Crystal record: CuRuIrCoAl4 (Pmm2)

CuRuIrCoAl4 was derived from Ru2IrCoAl4 (Amm2; itself made from RuAl by substitution) by making a 2 + 2 superlattice of Ru and Cu (001) planes (on the ordered crystal's own axes).

Structure relaxed by PBEsol in the program VASP. Relaxed separately: the machine-learned potential SevenNet-l3i5.

Computing times, on virtual CPUs of a shared server
Method | k-points | One run
PBEsol (VASP) | 8×6×4 | 2.1 min on 8 CPUs
SevenNet-l3i5 | n/a | 1.3 s on 1 CPU
One run is the wall time to compute the 16-atom cell from scratch, at fixed geometry with those k-points, plus any analysis of its bands, orbitals and charges, which differs between methods.

The density of states is a broadened average over interpolated bands, and can be 20% or more from the value at the Fermi level itself. The properties listed below are for a state with no moment on Co.

The crystal is orthorhombic, Pmm2 (No. 25), with a = 4.151 Å, b = 5.875 Å, c = 8.368 Å. Its sites are Al 2g (0, 0.257, 0.245), 2g (0, 0.247, 0.751), 2h (1/2, 0.250, 0.004), 2h (1/2, 0.258, 0.499); Co 1a (0, 0, 0.996), 1b (0, 1/2, 0.505); Cu 1a (0, 0, 0.492), 1c (1/2, 0, 0.761); Ru 1b (0, 1/2, 0.994), 1d (1/2, 1/2, 0.255); Ir 1c (1/2, 0, 0.255), 1d (1/2, 1/2, 0.744).

Property | Method and value
Formation energy (eV/atom) | PBEsol gives −0.645, SevenNet-l3i5 gives −0.665
Volume per atom (Å³) | PBEsol gives 12.76, SevenNet-l3i5 gives 13.14
Bulk modulus (GPa) | SevenNet-l3i5 gives 171
Density of states within 0.4 eV of E_F (states/eV per atom) | PBEsol gives 0.30

It has no band gap in PBEsol.

At 0 K, SevenNet-l3i5 finds no imaginary vibration in a supercell of 64 atoms.